Relaxed structures: MgCd3Zn2O6

The Mg and Zn atoms of MgCd3Zn2O6 were arranged in different patterns on the sites that they share. All patterns used one cell of 24 atoms with 6 of these sites, and the atoms and the lattice relaxed.

MgCd3Zn2O6 (P3m1), P3m1 order with 25% unlike pairs, relaxed in PBE (VASP):
{"group": "P3m1", "cell": {"a": 3.446, "c": 17.058}, "sites": [["Cd", "1a", 0, 0, 0.3419], ["Cd", "1c", "2/3", "1/3", 0.1583], ["Cd", "1c", "2/3", "1/3", 0.8245], ["Mg", "1a", 0, 0, 0.6611], ["O", "1a", 0, 0, 0.2121], ["O", "1a", 0, 0, 0.5451], ["O", "1a", 0, 0, 0.8776], ["O", "1c", "2/3", "1/3", 0.0268], ["O", "1c", "2/3", "1/3", 0.3949], ["O", "1c", "2/3", "1/3", 0.6931], ["Zn", "1a", 0, 0, 0.9935], ["Zn", "1c", "2/3", "1/3", 0.5105]]}

MgCd3Zn2O6 (P3m1), P3m1 order with 12% unlike pairs, relaxed in PBE (VASP):
{"group": "P3m1", "cell": {"a": 3.445, "c": 34.123}, "sites": [["Cd", "1b", "1/3", "2/3", 0.3288], ["Cd", "1b", "1/3", "2/3", 0.8294], ["Cd", "1c", "2/3", "1/3", 0.0876], ["Cd", "1c", "2/3", "1/3", 0.4207], ["Cd", "1c", "2/3", "1/3", 0.5876], ["Cd", "1c", "2/3", "1/3", 0.9213], ["Mg", "1b", "1/3", "2/3", 0.0029], ["Mg", "1b", "1/3", "2/3", 0.1692], ["O", "1b", "1/3", "2/3", 0.0606], ["O", "1b", "1/3", "2/3", 0.2271], ["O", "1b", "1/3", "2/3", 0.3937], ["O", "1b", "1/3", "2/3", 0.561], ["O", "1b", "1/3", "2/3", 0.7284], ["O", "1b", "1/3", "2/3", 0.8944], ["O", "1c", "2/3", "1/3", 0.1532], ["O", "1c", "2/3", "1/3", 0.3023], ["O", "1c", "2/3", "1/3", 0.4863], ["O", "1c", "2/3", "1/3", 0.6533], ["O", "1c", "2/3", "1/3", 0.8029], ["O", "1c", "2/3", "1/3", 0.9869], ["Zn", "1b", "1/3", "2/3", 0.5032], ["Zn", "1b", "1/3", "2/3", 0.6701], ["Zn", "1c", "2/3", "1/3", 0.2445], ["Zn", "1c", "2/3", "1/3", 0.7451]]}

MgCd3Zn2O6 (P3m1), P3m1 order with 0% unlike pairs, relaxed in PBE (VASP):
{"group": "P3m1", "cell": {"a": 3.447, "c": 34.083}, "sites": [["Cd", "1b", "1/3", "2/3", 0.3285], ["Cd", "1b", "1/3", "2/3", 0.8294], ["Cd", "1c", "2/3", "1/3", 0.0881], ["Cd", "1c", "2/3", "1/3", 0.4204], ["Cd", "1c", "2/3", "1/3", 0.5874], ["Cd", "1c", "2/3", "1/3", 0.9212], ["Mg", "1b", "1/3", "2/3", 0.1695], ["Mg", "1c", "2/3", "1/3", 0.2439], ["O", "1b", "1/3", "2/3", 0.0616], ["O", "1b", "1/3", "2/3", 0.2273], ["O", "1b", "1/3", "2/3", 0.3935], ["O", "1b", "1/3", "2/3", 0.5608], ["O", "1b", "1/3", "2/3", 0.7283], ["O", "1b", "1/3", "2/3", 0.8944], ["O", "1c", "2/3", "1/3", 0.1539], ["O", "1c", "2/3", "1/3", 0.3018], ["O", "1c", "2/3", "1/3", 0.4861], ["O", "1c", "2/3", "1/3", 0.6532], ["O", "1c", "2/3", "1/3", 0.8029], ["O", "1c", "2/3", "1/3", 0.987], ["Zn", "1b", "1/3", "2/3", 0.0036], ["Zn", "1b", "1/3", "2/3", 0.5029], ["Zn", "1b", "1/3", "2/3", 0.67], ["Zn", "1c", "2/3", "1/3", 0.745]]}
